Relaxed structures: CoNiSi

In CoNiSi, one Ni atom in 8 was replaced by Al, Mn or Fe. All runs used one cell of 24 atoms, in which the atoms and the lattice relaxed.

Al substituting for Ni in CoNiSi (F-43m), 1 in 8, spin-polarized, relaxed in PBEsol (Quantum ESPRESSO):
{"group": "F-43m", "cell": {"a": 10.644}, "sites": [["Al", "4a", 0, 0, 0], ["Co", "16e", 0.1238, 0.1238, 0.1238], ["Co", "16e", 0.1252, 0.1252, 0.6252], ["Ni", "4b", 0, 0, 0.5], ["Ni", "24g", 0.0031, 0.25, 0.25], ["Si", "16e", 0.1242, 0.1242, 0.3758], ["Si", "16e", 0.1341, 0.1341, 0.8659]]}

Mn substituting for Ni in CoNiSi (F-43m), 1 in 8, spin-polarized, relaxed in PBEsol (Quantum ESPRESSO):
{"group": "F-43m", "cell": {"a": 10.585}, "sites": [["Co", "16e", 0.1196, 0.1196, 0.1196], ["Co", "16e", 0.125, 0.125, 0.625], ["Mn", "4a", 0, 0, 0], ["Ni", "4b", 0, 0, 0.5], ["Ni", "24g", 0.0027, 0.25, 0.25], ["Si", "16e", 0.1248, 0.1248, 0.3752], ["Si", "16e", 0.1287, 0.1287, 0.8713]]}

Fe substituting for Ni in CoNiSi (F-43m), 1 in 8, spin-polarized, relaxed in PBEsol (Quantum ESPRESSO):
{"group": "F-43m", "cell": {"a": 10.598}, "sites": [["Co", "16e", 0.1212, 0.1212, 0.1212], ["Co", "16e", 0.1255, 0.1255, 0.6255], ["Fe", "4a", 0, 0, 0], ["Ni", "4b", 0, 0, 0.5], ["Ni", "24g", 0.0022, 0.25, 0.25], ["Si", "16e", 0.1243, 0.1243, 0.3757], ["Si", "16e", 0.1274, 0.1274, 0.8726]]}
